Relaxed structures: HfCo6As4

One point defect at a time was put into HfCo6As4: As vacancy (9-fold site); O interstitial. The perfect cell has 33 atoms. Its lattice was held, and the atoms relaxed.

HfCo6As4 (P-6m2), relaxed in PBEsol:
{"group": "P-6m2", "cell": {"a": 6.692, "c": 3.539}, "sites": [["As", "1c", "1/3", "2/3", 0], ["As", "3k", 0.3771, 0.1885, 0.5], ["Co", "3j", 0.5341, 0.0682, 0], ["Co", "3k", 0.1982, 0.3963, 0.5], ["Hf", "1a", 0, 0, 0]]}

A neutral As vacancy (9-fold site) in HfCo6As4 (P-6m2), 33-atom cell, spin-polarized, relaxed in PBEsol:
{"group": "R32", "cell": {"a": 11.591, "c": 10.617}, "sites": [["As", "6c", 0, 0, 0.1791], ["As", "9d", 0, 0.4799, 0], ["As", "18f", 0.0007, 0.4784, 0.6695], ["Co", "9d", 0, 0.8675, 0], ["Co", "9e", 0, 0.2073, 0.5], ["Co", "18f", 0.0005, 0.8704, 0.6414], ["Co", "18f", 0.004, 0.2, 0.8296], ["Hf", "9e", 0, 0.6624, 0.5]]}

A neutral O interstitial in HfCo6As4 (P-6m2), 33-atom cell, relaxed in PBEsol:
34
Lattice="3.3462 -5.7957 -3.5388 -6.6923 0 -3.5388 3.3462 5.7957 -3.5388" pbc="T T T"
Co -1.372 -3.099 -7.127
Co 1.238 -3.043 -7.07
As 3.252 -1.91 -7.119
Hf -0.602 -0.347 -7.078
Co 3.485 0.419 -7.129
O 1.023 0.591 -7.078
Co -2.016 2.594 -7.085
Co -3.37 0.361 -7.028
As -0.028 3.771 -7.036
As -1.436 -4.695 -5.374
As 1.453 -4.706 -5.358
Co -3.336 -3.486 -5.368
Co 4.611 -1.181 -5.424
As 4.775 1.108 -5.355
As -3.372 3.592 -5.387
Co -1.37 4.641 -5.408
Co 3.325 -3.503 -5.35
As 0.001 -2.215 -5.261
Co -4.717 -1.164 -5.267
As -4.826 1.077 -5.308
As 3.343 3.611 -5.259
Co 1.334 4.634 -5.308
Co -2.063 -1.212 -5.193
Co 2.005 -1.146 -5.248
As -1.921 1.079 -5.229
As 1.908 1.104 -5.243
Co -0.012 2.288 -5.209
Co -3.36 0.374 -3.555
Hf 3.29 -5.753 -3.548
Co 1.35 -3.084 -3.539
Co -1.241 -2.987 -3.488
As 3.343 -1.934 -3.539
Hf 0.009 -0.07 -3.529
Co 1.991 2.699 -3.522
